Relaxed structures: AlPS4

One point defect at a time was put into AlPS4: S vacancy (3-fold site); S vacancy (1-fold site); P interstitial. The perfect cell has 48 atoms. Its lattice was held, and the atoms relaxed.

AlPS4 (C2/m), relaxed in r2SCAN+D3(BJ):
{"group": "C2/m", "cell": {"a": 10.876, "b": 7.29, "c": 6.13, "beta": 91.34}, "sites": [["Al", "4g", 0, 0.2431, 0], ["P", "4i", 0.2015, 0, 0.8397], ["S", "4i", 0.107, 0.5, 0.1918], ["S", "4i", 0.1316, 0, 0.1516], ["S", "8j", 0.1327, 0.2319, 0.7027]]}

AlPS4 (C2/m), relaxed in rVV10:
{"group": "C2/m", "cell": {"a": 11.004, "b": 7.408, "c": 6.117, "beta": 91.24}, "sites": [["Al", "4g", 0, 0.2425, 0], ["P", "4i", 0.2025, 0, 0.837], ["S", "4i", 0.1056, 0.5, 0.1975], ["S", "4i", 0.1321, 0, 0.154], ["S", "8j", 0.133, 0.2317, 0.699]]}

AlPS4 (C2/m), relaxed in r2SCAN+rVV10:
{"group": "C2/m", "cell": {"a": 10.895, "b": 7.303, "c": 6.149, "beta": 91.33}, "sites": [["Al", "4g", 0, 0.243, 0], ["P", "4i", 0.2016, 0, 0.8404], ["S", "4i", 0.107, 0.5, 0.1916], ["S", "4i", 0.1315, 0, 0.1515], ["S", "8j", 0.1329, 0.2318, 0.7035]]}

A neutral P interstitial in AlPS4 (C2/m), 48-atom cell, spin-polarized, relaxed in r2SCAN+D3(BJ):
49
Lattice="0.1244 7.2897 -6.1283 0.1244 -7.2897 -6.1283 -10.8758 0 0.0335" pbc="T T T"
S -9.197 -0.025 -11.32
P -1.971 -0.008 -11.283
S -4.052 -0.022 -11.102
S -6.488 -1.902 -10.612
S -1.259 -1.722 -10.498
S -1.219 1.619 -10.354
S -6.742 1.917 -10.37
P -8.316 -1.401 -8.456
S -10.074 -2.282 -8.109
S -9.276 1.788 -7.896
S -3.779 1.966 -7.931
S -3.863 -1.968 -7.785
S -0.954 3.646 -7.324
S -1.19 -3.745 -7.098
P -8.352 0.188 -7.071
S -6.266 0.16 -7.099
S -6.654 3.622 -7.134
P -3.031 3.656 -7.148
P -3.221 -3.707 -6.96
S -1.324 0.033 -6.957
S -6.763 -3.593 -6.93
Al -5.252 5.441 -6.3
Al 0.116 -5.538 -6.069
Al -5.384 -5.45 -6.053
Al 0.032 -1.8 -6.051
Al -10.725 1.781 -6.067
Al -10.741 5.527 -6.136
Al -5.193 1.953 -6.032
Al -5.296 -1.847 -5.949
S -9.304 -0.056 -5.245
P -7.447 3.694 -5.222
S -3.821 3.713 -5.234
S -3.989 -3.692 -5.046
P -7.568 -3.639 -5.029
P -2.056 0.069 -5.024
S -9.522 3.697 -4.979
S -9.649 -3.656 -4.846
S -4.122 0.069 -4.794
S -6.76 2.062 -4.262
S -6.818 -1.958 -4.174
S -1.328 -1.626 -4.187
S -1.272 1.763 -4.236
S -3.865 -1.949 -1.907
S -9.392 -1.666 -1.838
S -4.082 1.955 -1.764
S -9.408 1.748 -1.747
S -6.596 0.054 -1.224
P -8.678 0.021 -0.993
S -1.412 0.035 -0.933

A neutral P interstitial in AlPS4 (C2/m), 48-atom cell, spin-polarized, relaxed in r2SCAN+rVV10:
49
Lattice="0.1244 7.3034 -6.1475 0.1244 -7.3034 -6.1475 -10.8946 0 0.0333" pbc="T T T"
S -9.221 -0.028 -11.361
P -1.974 -0.012 -11.325
S -4.061 -0.022 -11.136
S -6.502 -1.909 -10.652
S -1.263 -1.728 -10.535
S -1.227 1.621 -10.394
S -6.754 1.925 -10.403
P -8.331 -1.399 -8.489
S -10.086 -2.284 -8.132
S -3.78 1.967 -7.951
S -9.289 1.792 -7.911
S -3.87 -1.972 -7.801
S -0.951 3.65 -7.349
S -6.665 3.63 -7.155
P -3.034 3.661 -7.166
S -1.19 -3.752 -7.119
P -8.364 0.187 -7.088
S -6.271 0.16 -7.119
P -3.223 -3.711 -6.976
S -6.773 -3.594 -6.952
S -1.325 0.034 -6.978
Al -5.261 5.45 -6.321
Al -10.762 5.538 -6.158
Al -5.396 -5.46 -6.069
Al 0.116 -5.55 -6.089
Al 0.033 -1.802 -6.073
Al -10.745 1.783 -6.084
Al -5.201 1.958 -6.051
Al -5.307 -1.854 -5.963
S -9.323 -0.058 -5.263
S -3.831 3.721 -5.253
P -7.466 3.7 -5.242
S -3.996 -3.702 -5.063
P -7.579 -3.645 -5.05
P -2.061 0.07 -5.044
S -9.547 3.708 -4.985
S -9.664 -3.66 -4.866
S -4.13 0.07 -4.808
S -1.283 1.769 -4.254
S -6.776 2.069 -4.28
S -6.833 -1.963 -4.184
S -1.333 -1.632 -4.209
S -3.869 -1.954 -1.908
S -9.406 -1.671 -1.842
S -4.085 1.961 -1.76
S -9.419 1.749 -1.75
S -6.606 0.054 -1.229
P -8.692 0.019 -0.994
S -1.41 0.038 -0.941
